YPd2Sn2 (I4/mmm)

YPd2Sn2 was built from YPd2Ge2 (I4/mmm) by replacing Ge by Sn.

Structure relaxed by r2SCAN in the program VASP. Also run on that structure: the hybrid HSE06 (VASP). Relaxed separately: PBEsol (VASP) and the machine-learned potential PET-MAD-S 1.6.

Computing times, on virtual CPUs of a shared Intel Xeon server
Method | k-points | One run
r2SCAN (VASP) | 9×9×9 | 4.9 min on 1 CPU
PBEsol (VASP) | 9×9×9 | 2.2 min on 1 CPU
HSE06 (VASP) | 8×8×8 | 24 min on 16 CPUs
PET-MAD-S 1.6 | n/a | under 1 s on 1 CPU
One run is the wall time to compute the 5-atom cell from scratch, at fixed geometry with those k-points, plus any analysis of its bands, orbitals and charges, which differs between methods. HSE06 (VASP) takes its exact exchange from every second k-point along each axis.

A machine-learned potential finds that this structure, once disturbed, distorts and gains at least 35 meV per atom. Optical values are for the mean permittivity over polarisations, from direct transitions, broadened by 0.1 eV or more, and lack excitons, local fields and phonons. They have a k-mesh of their own (16×16×16), which can leave them a few per cent off. Free electrons have Gaussian fillings of 0.2 eV here, and an assumed damping of 0.1 eV. In tests on known metals, the reflectance of orange or red light was typically 5 points off, but up to 30 in coloured ones such as copper and gold. In tests on known crystals, the index and extinction at 193 nm were typically 0.1 off, and at times 0.6. HSE06 tends to make a metal's bands too wide and its moments too large, so a GGA is often nearer to measurement. The density of states is a broadened average over interpolated bands, and can be 20% or more from the value at the Fermi level itself.

data_YPd2Sn2
_symmetry_space_group_name_H-M 'I4/mmm'
_symmetry_Int_Tables_number 139
_cell_length_a 4.501
_cell_length_b 4.501
_cell_length_c 10.854
_cell_angle_alpha 90
_cell_angle_beta 90
_cell_angle_gamma 90
loop_
_atom_site_label
_atom_site_fract_x
_atom_site_fract_y
_atom_site_fract_z
Sn1 0 0 0.3735
Y1 0 0 0
Pd1 0 0.5 0.25

At 0 K, PBEsol finds it unstable, with imaginary vibration at the zone centre (down to 31i cm⁻¹).

Property | Method and value
Formation energy (eV/atom) | r2SCAN gives −0.699, PBEsol gives −0.695, PET-MAD-S 1.6 gives −0.686
Volume per atom (Å³) | r2SCAN gives 21.99, PBEsol gives 21.44, PET-MAD-S 1.6 gives 21.83
Reflectance at 589 nm (%) | r2SCAN gives 43.2, PBEsol gives 43.7
Refractive index at 589 nm | r2SCAN gives 1.99, PBEsol gives 2.24
Extinction coefficient at 193 nm | r2SCAN gives 1.85, PBEsol gives 2.03
Bulk modulus (GPa) | PET-MAD-S 1.6 gives 95
Density of states at E_F (states/eV per atom) | r2SCAN gives 0.49, HSE06 gives 0.39, PBEsol gives 0.53
Highest phonon at Γ (cm⁻¹) | PBEsol gives 214, PET-MAD-S 1.6 gives 216

It has no band gap in r2SCAN, and the states at the Fermi level are mainly Pd d and Y d. It has none in HSE06 either.